Relaxed structures: Mo3CrN4

In Mo3CrN4, one Cr atom in 4 was replaced by Mn, Cu or Ru. All runs used one cell of 32 atoms, in which the atoms and the lattice relaxed.

Mn substituting for Cr in Mo3CrN4 (P-6m2), 1 in 4, spin-polarized, relaxed in PBEsol:
{"group": "P-6m2", "cell": {"a": 5.593, "c": 11.059}, "sites": [["Cr", "3j", 0.0003, 0.5001, 0], ["Mn", "1a", 0, 0, 0], ["Mo", "1b", 0, 0, 0.5], ["Mo", "2g", 0, 0, 0.2412], ["Mo", "3k", 0.0002, 0.5001, 0.5], ["Mo", "6n", 0.5016, 0.0032, 0.2419], ["N", "2h", "1/3", "2/3", 0.3755], ["N", "2i", "2/3", "1/3", 0.111], ["N", "6n", 0.1679, 0.3358, 0.114], ["N", "6n", 0.3333, 0.1666, 0.3764]]}

Cu substituting for Cr in Mo3CrN4 (P-6m2), 1 in 4, relaxed in PBEsol:
{"group": "P-6m2", "cell": {"a": 5.616, "c": 11.05}, "sites": [["Cr", "3j", 0.0014, 0.5007, 0], ["Cu", "1a", 0, 0, 0], ["Mo", "1b", 0, 0, 0.5], ["Mo", "2g", 0, 0, 0.237], ["Mo", "3k", 0.5001, 0.0003, 0.5], ["Mo", "6n", 0.5044, 0.0087, 0.2426], ["N", "2h", "1/3", "2/3", 0.375], ["N", "2i", "2/3", "1/3", 0.1089], ["N", "6n", 0.1716, 0.3431, 0.1194], ["N", "6n", 0.3336, 0.1668, 0.3778]]}
